Relaxed structures: MgHg2S3

A uniaxial stress strained MgHg2S3 along [010]. Positive strain is tensile. Indices refer to the conventional cell of the ordered crystal (Cc). On the cubic axes of the simpler crystal in which Mg and Hg aren't told apart, [010] is of the type <110>. The atoms and the rest of the lattice relaxed, so that the only stress is the imposed one.

MgHg2S3 (Cc), relaxed in r2SCAN+rVV10:
{"group": "Cc", "cell": {"a": 7.106, "b": 12.308, "c": 7.13, "beta": 109.63}, "sites": [["Hg", "4a", 0.0009, 0.0824, 0.0001], ["Hg", "4a", 0.4987, 0.2457, 0.0004], ["Mg", "4a", 0.4984, 0.0827, 0.4974], ["S", "4a", 0.3632, 0.4145, 0.1195], ["S", "4a", 0.3798, 0.2443, 0.6203], ["S", "4a", 0.3825, 0.0753, 0.1344]]}

MgHg2S3 (Cc), +3.6% uniaxial strain along [010], relaxed in HSE06:
{"group": "Cc", "cell": {"a": 7.011, "b": 12.802, "c": 7.033, "beta": 107.96}, "sites": [["Hg", "4a", 0.0015, 0.0826, 0.9975], ["Hg", "4a", 0.0029, 0.2534, 0.4978], ["Mg", "4a", 0.0027, 0.4173, 0.0012], ["S", "4a", 0.1164, 0.4232, 0.3686], ["S", "4a", 0.1186, 0.2551, 0.8814], ["S", "4a", 0.1343, 0.0851, 0.3815]]}

MgHg2S3 (Cc), +3.6% uniaxial strain along [010], relaxed in PBEsol:
{"group": "Cc", "cell": {"a": 6.962, "b": 12.716, "c": 6.993, "beta": 107.96}, "sites": [["Hg", "4a", 0.0022, 0.0817, 0.9972], ["Hg", "4a", 0.0028, 0.2537, 0.4977], ["Mg", "4a", 0.0032, 0.4166, 0.0017], ["S", "4a", 0.117, 0.423, 0.3699], ["S", "4a", 0.1184, 0.2538, 0.8806], ["S", "4a", 0.1328, 0.0856, 0.3808]]}

MgHg2S3 (Cc), +3.6% uniaxial strain along [010], relaxed in r2SCAN:
{"group": "Cc", "cell": {"a": 7.005, "b": 12.811, "c": 7.028, "beta": 107.82}, "sites": [["Hg", "4a", 0.002, 0.0825, 0.9963], ["Hg", "4a", 0.0036, 0.2541, 0.4976], ["Mg", "4a", 0.0024, 0.4173, 0.0019], ["S", "4a", 0.1157, 0.4242, 0.3682], ["S", "4a", 0.1181, 0.2556, 0.8822], ["S", "4a", 0.1346, 0.0855, 0.3818]]}

MgHg2S3 (Cc), +3.6% uniaxial strain along [010], relaxed in r2SCAN+rVV10:
{"group": "Cc", "cell": {"a": 6.966, "b": 12.751, "c": 6.989, "beta": 107.74}, "sites": [["Hg", "4a", 0.0022, 0.0824, 0.9956], ["Hg", "4a", 0.0039, 0.2542, 0.4975], ["Mg", "4a", 0.0023, 0.4171, 0.0022], ["S", "4a", 0.1156, 0.4243, 0.3686], ["S", "4a", 0.118, 0.2556, 0.8824], ["S", "4a", 0.1344, 0.0857, 0.3816]]}

MgHg2S3 (Cc), +3.6% uniaxial strain along [010], other dimensions held, relaxed in HSE06:
{"group": "Cc", "cell": {"a": 7.137, "b": 12.802, "c": 7.16, "beta": 109.62}, "sites": [["Hg", "4a", 0.0015, 0.0829, 0.9981], ["Hg", "4a", 0.0027, 0.2531, 0.4976], ["Mg", "4a", 0.0027, 0.4174, 0.0011], ["S", "4a", 0.1166, 0.4229, 0.3687], ["S", "4a", 0.119, 0.2551, 0.8808], ["S", "4a", 0.134, 0.0848, 0.3816]]}

MgHg2S3 (Cc), +3.6% uniaxial strain along [010], other dimensions held, relaxed in PBEsol:
{"group": "Cc", "cell": {"a": 7.094, "b": 12.716, "c": 7.126, "beta": 109.72}, "sites": [["Hg", "4a", 0.0022, 0.0823, 0.9981], ["Hg", "4a", 0.0026, 0.2534, 0.4974], ["Mg", "4a", 0.0031, 0.4168, 0.0015], ["S", "4a", 0.1172, 0.4226, 0.37], ["S", "4a", 0.1189, 0.2538, 0.88], ["S", "4a", 0.1324, 0.0852, 0.381]]}

MgHg2S3 (Cc), +3.6% uniaxial strain along [010], other dimensions held, relaxed in r2SCAN:
{"group": "Cc", "cell": {"a": 7.139, "b": 12.811, "c": 7.163, "beta": 109.62}, "sites": [["Hg", "4a", 0.002, 0.0829, 0.9972], ["Hg", "4a", 0.0033, 0.2537, 0.4973], ["Mg", "4a", 0.0025, 0.4174, 0.0017], ["S", "4a", 0.1158, 0.4238, 0.3683], ["S", "4a", 0.1184, 0.2557, 0.8815], ["S", "4a", 0.1344, 0.0851, 0.3819]]}
